Relaxed structures: AuCoO2

One point defect at a time was put into AuCoO2: Co vacancy; Co-on-Au antisite; H interstitial. The perfect cell has 32 atoms. Its lattice was held, and the atoms relaxed.

AuCoO2 (P63/mmc), relaxed in SG4 (VASP):
{"group": "P6_3/mmc", "cell": {"a": 2.858, "c": 12.162}, "sites": [["Au", "2d", "1/3", "2/3", 0.75], ["Co", "2a", 0, 0, 0], ["O", "4f", "1/3", "2/3", 0.5776]]}

A neutral Co vacancy in AuCoO2 (P63/mmc), 32-atom cell, spin-polarized, relaxed in r2SCAN (our DFT code):
{"group": "P-3m1", "cell": {"a": 5.765, "c": 12.173}, "sites": [["Au", "2d", "1/3", "2/3", 0.7491], ["Au", "6i", 0.1684, 0.3368, 0.2466], ["Co", "1b", 0, 0, 0.5], ["Co", "3e", 0, 0.5, 0], ["Co", "3f", 0, 0.5, 0.5], ["O", "2d", "1/3", "2/3", 0.5772], ["O", "2d", "1/3", "2/3", 0.9198], ["O", "6i", 0.166, 0.3319, 0.4209], ["O", "6i", 0.1793, 0.3586, 0.079]]}

A neutral Co vacancy in AuCoO2 (P63/mmc), 32-atom cell, spin-polarized, relaxed in PBEsol (our DFT code) (doubtful):
{"group": "P-3m1", "cell": {"a": 5.723, "c": 12.159}, "sites": [["Au", "2d", "1/3", "2/3", 0.7494], ["Au", "6i", 0.1686, 0.3372, 0.2464], ["Co", "1b", 0, 0, 0.5], ["Co", "3e", 0, 0.5, 0], ["Co", "3f", 0, 0.5, 0.5], ["O", "2d", "1/3", "2/3", 0.5767], ["O", "2d", "1/3", "2/3", 0.9208], ["O", "6i", 0.1658, 0.3317, 0.4212], ["O", "6i", 0.177, 0.354, 0.0786]]}

A neutral Co-on-Au antisite in AuCoO2 (P63/mmc), 32-atom cell, spin-polarized, relaxed in r2SCAN (our DFT code) (doubtful: the run may have ended in a false, metastable or unconverged electronic or spin state):
{"group": "P-6m2", "cell": {"a": 5.765, "c": 12.173}, "sites": [["Au", "1f", "2/3", "1/3", 0.5], ["Au", "3j", 0.0002, 0.5001, 0], ["Au", "3k", 0.1664, 0.3328, 0.5], ["Co", "1a", 0, 0, 0], ["Co", "2h", "1/3", "2/3", 0.2489], ["Co", "6n", 0.3327, 0.1663, 0.2476], ["O", "2g", 0, 0, 0.1623], ["O", "2i", "2/3", "1/3", 0.3263], ["O", "6n", 0.0004, 0.5002, 0.1708], ["O", "6n", 0.1659, 0.3319, 0.326]]}

A neutral Co-on-Au antisite in AuCoO2 (P63/mmc), 32-atom cell, spin-polarized, relaxed in PBEsol (our DFT code) (doubtful: the run may have ended in a false, metastable or unconverged electronic or spin state):
{"group": "P-6m2", "cell": {"a": 5.723, "c": 12.159}, "sites": [["Au", "1f", "2/3", "1/3", 0.5], ["Au", "3j", 0.0003, 0.5001, 0], ["Au", "3k", 0.1664, 0.3327, 0.5], ["Co", "1a", 0, 0, 0], ["Co", "2h", "1/3", "2/3", 0.2474], ["Co", "6n", 0.3312, 0.1656, 0.2457], ["O", "2g", 0, 0, 0.1594], ["O", "2i", "2/3", "1/3", 0.3249], ["O", "6n", 0.0004, 0.5002, 0.1698], ["O", "6n", 0.1658, 0.3316, 0.3239]]}

A neutral H interstitial in AuCoO2 (P63/mmc), 32-atom cell, relaxed in r2SCAN (our DFT code):
{"group": "P-6m2", "cell": {"a": 5.765, "c": 12.173}, "sites": [["Au", "1a", 0, 0, 0], ["Au", "1f", "2/3", "1/3", 0.5], ["Au", "3j", 0.5002, 0.0005, 0], ["Au", "3k", 0.1752, 0.3504, 0.5], ["Co", "2h", "1/3", "2/3", 0.2477], ["Co", "6n", 0.3336, 0.1668, 0.2496], ["H", "1b", 0, 0, 0.5], ["O", "2g", 0, 0, 0.1721], ["O", "2i", "2/3", "1/3", 0.3281], ["O", "6n", 0.1683, 0.3367, 0.326], ["O", "6n", 0.5006, 0.0013, 0.1714]]}

A neutral H interstitial in AuCoO2 (P63/mmc), 32-atom cell, relaxed in PBEsol (our DFT code):
{"group": "P3m1", "cell": {"a": 5.723, "c": 12.159}, "sites": [["Au", "1a", 0, 0, 0.2474], ["Au", "1c", "2/3", "1/3", 0.7474], ["Au", "3d", 0.1754, 0.3508, 0.7474], ["Au", "3d", 0.5002, 0.0005, 0.2474], ["Co", "1b", "1/3", "2/3", 0.4949], ["Co", "1b", "1/3", "2/3", 0.9999], ["Co", "3d", 0.3335, 0.1667, 0.4967], ["Co", "3d", 0.3335, 0.1667, 0.998], ["H", "1a", 0, 0, 0.7473], ["O", "1a", 0, 0, 0.0751], ["O", "1a", 0, 0, 0.4196], ["O", "1c", "2/3", "1/3", 0.5746], ["O", "1c", "2/3", "1/3", 0.9202], ["O", "3d", 0.1682, 0.3364, 0.9226], ["O", "3d", 0.1682, 0.3364, 0.5722], ["O", "3d", 0.5006, 0.0012, 0.0759], ["O", "3d", 0.5006, 0.0012, 0.4189]]}

A neutral H interstitial in AuCoO2 (P63/mmc), 32-atom cell, relaxed in SG4 (VASP):
{"group": "P-6m2", "cell": {"a": 5.716, "c": 12.162}, "sites": [["Au", "1a", 0, 0, 0], ["Au", "1f", "2/3", "1/3", 0.5], ["Au", "3j", 0.5002, 0.0004, 0], ["Au", "3k", 0.1754, 0.3507, 0.5], ["Co", "2h", "1/3", "2/3", 0.2476], ["Co", "6n", 0.3335, 0.1668, 0.2494], ["H", "1b", 0, 0, 0.5], ["O", "2g", 0, 0, 0.1721], ["O", "2i", "2/3", "1/3", 0.3276], ["O", "6n", 0.1682, 0.3364, 0.3253], ["O", "6n", 0.5006, 0.0012, 0.1713]]}
